Orthorhombic Sn2InSbSe5 from first principles

The starting structure is a calculated one from the Alexandria database (agm005155112).

Method
Structure relaxed by rVV10 in our DFT code. Also run on that structure: the hybrid HSE06 (VASP). Relaxed separately: r2SCAN+rVV10 (our DFT code).

Computing times, on virtual CPUs of a shared AMD EPYC server
Method | k-points | One run
rVV10 (our DFT code) | 5×5×2 | 94 s on 2 CPUs
r2SCAN+rVV10 (our DFT code) | 5×5×2 | 69 s on 2 CPUs
HSE06 (VASP) | 3×3×1 | not given
HSE12s (VASP) | 3×3×1 | not given
One run is the wall time to compute the 18-atom cell from scratch, at fixed geometry with those k-points, plus any analysis of its bands, orbitals and charges, which differs between methods.

Spin-orbit coupling is left out of the properties listed below, though the crystal holds Sb. The geometry comes from the rVV10 functional, which tends to make lattice constants too large, by up to about 3%.

Structure
The crystal is orthorhombic (Cmc21). Its primitive cell in POSCAR format:
Sn2InSbSe5
1.0
-4.1604 0 0
-2.0802 9.2811 0
0 0 -13.267
Se In Sn Sb
10 2 4 2
Direct
0.977 0.046 0.6657
0.023 0.954 0.1658
0.8549 0.2903 0.4119
0.1451 0.7097 0.9119
0.8128 0.3744 0.0616
0.1872 0.6256 0.5616
0.7892 0.4216 0.7511
0.2108 0.5784 0.2511
0.536 0.9281 0.3761
0.464 0.0719 0.8761
0.9516 0.0968 0.9978
0.0484 0.9032 0.4978
0.6326 0.7348 0.7599
0.3674 0.2652 0.2599
0.6262 0.7477 0.1163
0.3738 0.2523 0.6163
0.7053 0.5893 0.4073
0.2947 0.4107 0.9073

Properties
Property | rVV10 | HSE06 | r2SCAN+rVV10
Band gap (eV) | 0.72 | 1.22 | 0.95
Formation energy (eV/atom) | −0.398 | n/a | −0.447
Volume per atom (Å³) | 28.46 | n/a | 27.36
Bulk modulus (GPa) | n/a | n/a | 28

In rVV10 the gap is indirect; the valence edge is mainly Se p.

Stability
At 0 K, rVV10 finds a vibration that is very soft or unstable, though r2SCAN+rVV10 finds no imaginary vibration at the zone centre.